Relaxed structures: K4ZnBiAs

Biaxial strain was applied to K4ZnBiAs in the (10-10) plane. Positive strain is tensile. Indices refer to the conventional cell of the ordered crystal (R3m). The atoms and the rest of the lattice relaxed, so that the only stress is the imposed one.

K4ZnBiAs (R3m), -1% biaxial strain in the (10-10) plane, relaxed in PBE:
{"group": "Cm", "cell": {"a": 10.406, "b": 5.914, "c": 10.0, "beta": 110.34}, "sites": [["As", "2a", 0.0875, 0, 0.2615], ["Bi", "2a", 0.4127, 0.5, 0.7397], ["K", "2a", 0.1196, 0.5, 0.8569], ["K", "2a", 0.2031, 0, 0.614], ["K", "2a", 0.2863, 0.5, 0.3586], ["K", "2a", 0.3853, 0, 0.154], ["Zn", "2a", 0.0055, 0, 0.0153]]}

K4ZnBiAs (R3m), -0.5% biaxial strain in the (10-10) plane, relaxed in PBE:
{"group": "Cm", "cell": {"a": 10.376, "b": 5.944, "c": 10.04, "beta": 110.18}, "sites": [["As", "2a", 0.0871, 0, 0.2608], ["Bi", "2a", 0.4133, 0.5, 0.7407], ["K", "2a", 0.1193, 0.5, 0.8569], ["K", "2a", 0.2037, 0, 0.6135], ["K", "2a", 0.2864, 0.5, 0.3591], ["K", "2a", 0.3848, 0, 0.1535], ["Zn", "2a", 0.0053, 0, 0.0155]]}

K4ZnBiAs (R3m), +0.5% biaxial strain in the (10-10) plane, relaxed in PBE:
{"group": "Cm", "cell": {"a": 10.318, "b": 6.003, "c": 10.119, "beta": 109.84}, "sites": [["As", "2a", 0.0862, 0, 0.2593], ["Bi", "2a", 0.4145, 0.5, 0.7428], ["K", "2a", 0.1187, 0.5, 0.8569], ["K", "2a", 0.205, 0, 0.6128], ["K", "2a", 0.2865, 0.5, 0.3597], ["K", "2a", 0.3839, 0, 0.1527], ["Zn", "2a", 0.0051, 0, 0.0157]]}

K4ZnBiAs (R3m), +1% biaxial strain in the (10-10) plane, relaxed in PBE:
{"group": "Cm", "cell": {"a": 10.29, "b": 6.033, "c": 10.158, "beta": 109.67}, "sites": [["As", "2a", 0.0858, 0, 0.2585], ["Bi", "2a", 0.4152, 0.5, 0.7438], ["K", "2a", 0.1184, 0.5, 0.857], ["K", "2a", 0.2057, 0, 0.6126], ["K", "2a", 0.2865, 0.5, 0.3599], ["K", "2a", 0.3835, 0, 0.1523], ["Zn", "2a", 0.0049, 0, 0.0159]]}

K4ZnBiAs (R3m), +1% biaxial strain in the (10-10) plane, other dimensions held, relaxed in PBE:
{"group": "Cm", "cell": {"a": 10.346, "b": 6.033, "c": 10.169, "beta": 109.83}, "sites": [["As", "2a", 0.0859, 0, 0.2587], ["Bi", "2a", 0.4151, 0.5, 0.7438], ["K", "2a", 0.1184, 0.5, 0.8562], ["K", "2a", 0.2052, 0, 0.6128], ["K", "2a", 0.2865, 0.5, 0.3598], ["K", "2a", 0.3837, 0, 0.1527], ["Zn", "2a", 0.0051, 0, 0.016]]}
